Relaxed structures: Ge5Si9

In Ge5Si9, every Ge atom was replaced by C or Sn. Each began in the structure of Ge5Si9, and the atoms and the lattice relaxed within its symmetry.

Sn5Si9 (R3m), relaxed in PBE (VASP):
{"group": "R3m", "cell": {"a": 4.144, "c": 72.129}, "sites": [["Si", "3a", 0, 0, 0.0353], ["Si", "3a", 0, 0, 0.2179], ["Si", "3a", 0, 0, 0.3191], ["Si", "3a", 0, 0, 0.4602], ["Si", "3a", 0, 0, 0.6101], ["Si", "3a", 0, 0, 0.6429], ["Si", "3a", 0, 0, 0.7513], ["Si", "3a", 0, 0, 0.784], ["Si", "3a", 0, 0, 0.8939], ["Sn", "3a", 0, 0, 0.0715], ["Sn", "3a", 0, 0, 0.1816], ["Sn", "3a", 0, 0, 0.3555], ["Sn", "3a", 0, 0, 0.4964], ["Sn", "3a", 0, 0, 0.9304]]}

Sn5Si9 (R3m), held on the lattice of Ge5Si9, relaxed in PBE (VASP):
{"group": "R3m", "cell": {"a": 3.932, "c": 67.41}, "sites": [["Si", "3a", 0, 0, 0.0351], ["Si", "3a", 0, 0, 0.219], ["Si", "3a", 0, 0, 0.3184], ["Si", "3a", 0, 0, 0.4593], ["Si", "3a", 0, 0, 0.6101], ["Si", "3a", 0, 0, 0.6434], ["Si", "3a", 0, 0, 0.7515], ["Si", "3a", 0, 0, 0.7848], ["Si", "3a", 0, 0, 0.8934], ["Sn", "3a", 0, 0, 0.0715], ["Sn", "3a", 0, 0, 0.1825], ["Sn", "3a", 0, 0, 0.3551], ["Sn", "3a", 0, 0, 0.4957], ["Sn", "3a", 0, 0, 0.9301]]}
